Relaxed structures: Sc2Ti2CBi2

Films of Sc2Ti2CBi2 with (001) faces were cut to different thicknesses. Each has the bulk's composition, and bare surfaces. Indices refer to the conventional cell of the ordered crystal (I4/mmm). The in-plane lattice was held at the bulk's, and all atoms relaxed.

Sc2Ti2CBi2 (I4/mmm), relaxed in PBEsol (VASP):
{"group": "I4/mmm", "cell": {"a": 4.229, "c": 14.869}, "sites": [["Bi", "4e", 0, 0, 0.3563], ["C", "2a", 0, 0, 0], ["Sc", "4e", 0, 0, 0.1528], ["Ti", "4c", 0, 0.5, 0]]}

The (001) surface of Sc2Ti2CBi2 (I4/mmm), 7.4 Å film, relaxed in r2SCAN (VASP):
7
Lattice="4.2716 0 0 0 4.2716 0 0 0 17.5435" pbc="T T F"
Bi 0 0 6.49
Sc 2.136 2.136 6.579
Ti 2.136 0 8.772
Ti 0 2.136 8.772
C 2.136 2.136 8.772
Sc 2.136 2.136 10.964
Bi 0 0 11.053

The (001) surface of Sc2Ti2CBi2 (I4/mmm), 7.4 Å film, relaxed in PBEsol (VASP):
7
Lattice="4.2295 0 0 0 4.2295 0 0 0 17.5435" pbc="T T F"
Bi 0 0 6.537
Sc 2.115 2.115 6.597
Ti 2.115 0 8.772
Ti 0 2.115 8.772
C 2.115 2.115 8.772
Sc 2.115 2.115 10.946
Bi 0 0 11.007

The (001) surface of Sc2Ti2CBi2 (I4/mmm), 14.9 Å film, relaxed in r2SCAN (VASP):
14
Lattice="4.2716 0 0 0 4.2716 0 0 0 24.9786" pbc="T T F"
Bi 0 0 6.42
Sc 2.136 2.136 6.533
Ti 2.136 0 8.741
Ti 0 2.136 8.741
C 2.136 2.136 8.709
Bi 0 0 10.884
Sc 2.136 2.136 11.019
Sc 0 0 13.959
Bi 2.136 2.136 14.095
Ti 2.136 0 16.237
Ti 0 2.136 16.237
C 0 0 16.27
Sc 0 0 18.445
Bi 2.136 2.136 18.559

The (001) surface of Sc2Ti2CBi2 (I4/mmm), 14.9 Å film, relaxed in PBEsol (VASP):
14
Lattice="4.2295 0 0 0 4.2295 0 0 0 24.9786" pbc="T T F"
Bi 0 0 6.515
Sc 2.115 2.115 6.599
Ti 2.115 0 8.778
Ti 0 2.115 8.778
C 2.115 2.115 8.765
Bi 0 0 10.894
Sc 2.115 2.115 11.044
Sc 0 0 13.934
Bi 2.115 2.115 14.085
C 0 0 16.213
Ti 2.115 0 16.2
Ti 0 2.115 16.2
Sc 0 0 18.38
Bi 2.115 2.115 18.464

The (001) surface of Sc2Ti2CBi2 (I4/mmm), 22.3 Å film, relaxed in r2SCAN (VASP):
21
Lattice="4.2716 0 0 0 4.2716 0 0 0 32.4137" pbc="T T F"
Bi 0 0 6.376
Sc 2.136 2.136 6.489
Ti 2.136 0 8.701
Ti 0 2.136 8.701
C 2.136 2.136 8.662
Bi 0 0 10.84
Sc 2.136 2.136 10.975
Sc 0 0 13.915
Bi 2.136 2.136 14.035
C 0 0 16.207
Ti 2.136 0 16.207
Ti 0 2.136 16.207
Bi 2.136 2.136 18.379
Sc 0 0 18.499
Sc 2.136 2.136 21.439
Bi 0 0 21.573
Ti 2.136 0 23.712
Ti 0 2.136 23.712
C 2.136 2.136 23.752
Sc 2.136 2.136 25.925
Bi 0 0 26.038

The (001) surface of Sc2Ti2CBi2 (I4/mmm), 22.3 Å film, relaxed in PBEsol (VASP):
21
Lattice="4.2295 0 0 0 4.2295 0 0 0 32.4137" pbc="T T F"
Bi 0 0 6.515
Sc 2.115 2.115 6.599
Ti 2.115 0 8.779
Ti 0 2.115 8.779
C 2.115 2.115 8.763
Bi 0 0 10.894
Sc 2.115 2.115 11.043
Sc 0 0 13.934
Bi 2.115 2.115 14.07
C 0 0 16.207
Ti 2.115 0 16.207
Ti 0 2.115 16.207
Bi 2.115 2.115 18.343
Sc 0 0 18.479
Sc 2.115 2.115 21.37
Bi 0 0 21.52
Ti 2.115 0 23.635
Ti 0 2.115 23.635
C 2.115 2.115 23.65
Sc 2.115 2.115 25.815
Bi 0 0 25.898
